Computed properties of LuPt2Al (Fm-3m)

This crystal was built from ScPt2Al (Fm-3m) by replacing Sc by Lu.

Method
We optimised the atoms and lattice with plane-wave r2SCAN, keeping the symmetry. For comparison we relaxed it with the hybrid HSE06, PBEsol and the machine-learned potential PET-OMAD-S.

Computing times, on virtual CPUs of a shared AMD EPYC server
Method | k-points | One run
r2SCAN | 10×10×10 | 28 s on 1 CPU
PBEsol | 10×10×10 | 17 s on 1 CPU
r2SCAN+SOC | 10×10×10 | 1.8 min on 1 CPU
HSE06 | 8×8×8 | 60 s on 4 CPUs
HSE12s | 8×8×8 | 73 s on 4 CPUs
PET-OMAD-S | n/a | under 1 s on 1 CPU
One run is the wall time to compute the 4-atom cell from scratch, at fixed geometry with those k-points, plus any analysis of its bands, orbitals and charges, which differs between methods.

A machine-learned potential finds that this structure, once disturbed, distorts and gains at least 81 meV per atom. The Fermi velocity is from interpolated bands, which at times puts it 10 to 20% too low. HSE06 tends to make a metal's bands too wide and its moments too large, so a GGA is often nearer to measurement. The density of states is a broadened average over interpolated bands, and can be 20% or more from the value at the Fermi level itself.

Properties
Property | r2SCAN | HSE06 | PBEsol | PET-OMAD-S
Formation energy (eV/atom) | −1.126 | −1.177 | −1.039 | −1.003
Volume per atom (Å³) | 17.14 | 17.29 | 16.88 | 16.92
Density of states at E_F (states/eV per atom) | 0.40 | 0.34 | 0.42 | n/a
Highest phonon at Γ (cm⁻¹) | n/a | 206 | 214 | 202
Mean Fermi velocity (10⁵ m/s) | 8.6 | 9.7 | 8.2 | n/a

It has no band gap in r2SCAN. It has none in HSE06 or HSE12s either.

Stability
At 0 K, r2SCAN finds it unstable against strain, though the hybrid HSE12s in a DFT program finds no imaginary vibration at the zone centre.

Structure
data_LuPt2Al
_symmetry_space_group_name_H-M 'Fm-3m'
_symmetry_Int_Tables_number 225
_cell_length_a 6.497
_cell_length_b 6.497
_cell_length_c 6.497
_cell_angle_alpha 90
_cell_angle_beta 90
_cell_angle_gamma 90
loop_
_atom_site_label
_atom_site_fract_x
_atom_site_fract_y
_atom_site_fract_z
Al1 0 0 0.5
Lu1 0 0 0
Pt1 0.25 0.25 0.25